Crystal record: B7N6P (I-4m2)

The starting structure is that of BN (F-43m), with 1/7 of the N replaced by P in one ordered arrangement.

Quantum ESPRESSO relaxed the cell in PBEsol, with GBRV 1.5 ultrasoft PBEsol pseudopotentials, cutoffs of 40 Ry for the orbitals and 320 Ry for the density, and Gaussian smearing of 0.1 eV. A copy was also relaxed with the machine-learned potential PET-OMAD-S.

Computing times, on virtual CPUs of a shared server
Method | k-points | One run
PBEsol (Quantum ESPRESSO) | 11×11×11 | 2.4 min on 6 CPUs
PET-OMAD-S | n/a | under 1 s on 1 CPU
One run is the wall time to compute the 14-atom cell from scratch, at fixed geometry with those k-points, plus any analysis of its bands, orbitals and charges, which differs between methods.

The density of states is a broadened average over interpolated bands, and can be 20% or more from the value at the Fermi level itself. The formation energy's elemental references include orthorhombic P.

Method | Formation energy (eV/atom) | Volume per atom (Å³) | Bulk modulus (GPa) | Density of states within 0.4 eV of E_F (states/eV per atom)
PBEsol | −1.005 | 6.55 | n/a | 0.03
PET-OMAD-S | −1.043 | 6.52 | 318 | n/a

It has no band gap in PBEsol, and the states at the Fermi level are mainly B p and P p. The tight-binding model GFN1-xTB disagrees on the band gap, giving 2.14 eV.

At 0 K, PET-OMAD-S finds no imaginary vibration at the zone centre.

data_B7N6P
_symmetry_space_group_name_H-M 'I-4m2'
_symmetry_Int_Tables_number 119
_cell_length_a 2.636
_cell_length_b 2.636
_cell_length_c 26.407
_cell_angle_alpha 90
_cell_angle_beta 90
_cell_angle_gamma 90
loop_
_atom_site_label
_atom_site_fract_x
_atom_site_fract_y
_atom_site_fract_z
B1 0 0 0.0672
B2 0 0 0.3656
B3 0 0 0.201
B4 0 0 0.5
N1 0 0.5 0.1009
N2 0.5 0 0.1679
N3 0.5 0 0.0336
P1 0 0.5 0.25